Relaxed structures: SiC

The amount of N in SiC was varied, by putting it in place of one C atom (site 1 of 2) in cells of 32 and 8 atoms. In each cell the atoms and the lattice relaxed.

N substituting for C (site 1 of 2) in SiC (P63mc), 6.25% N, relaxed in PBEsol (VASP):
{"group": "P3m1", "cell": {"a": 6.155, "c": 10.038}, "sites": [["C", "1b", "1/3", "2/3", 0.2497], ["C", "1c", "2/3", "1/3", 0.0007], ["C", "1c", "2/3", "1/3", 0.4999], ["C", "3d", 0.1655, 0.3309, 0.5014], ["C", "3d", 0.1663, 0.3325, 0.9983], ["C", "3d", 0.3332, 0.1666, 0.2496], ["C", "3d", 0.5009, 0.0019, 0.7505], ["N", "1a", 0, 0, 0.7503], ["Si", "1a", 0, 0, 0.9399], ["Si", "1b", "1/3", "2/3", 0.4401], ["Si", "1c", "2/3", "1/3", 0.1884], ["Si", "1c", "2/3", "1/3", 0.6866], ["Si", "3d", 0.1663, 0.3325, 0.1878], ["Si", "3d", 0.1699, 0.3397, 0.6869], ["Si", "3d", 0.3332, 0.1666, 0.4376], ["Si", "3d", 0.5006, 0.0013, 0.9387]]}

N substituting for C (site 1 of 2) in SiC (P63mc), 25% N, relaxed in PBEsol (VASP):
8
Lattice="0 1.5388 -2.6652 0 1.5388 2.6652 9.9121 0 0" pbc="T T T"
N 7.452 1.539 -0.888
Si 9.32 1.539 -0.888
Si 1.857 0 0
C 4.981 0 0
Si 6.809 0 0
C 9.852 0 0
C 2.467 1.539 0.888
Si 4.365 1.539 0.888
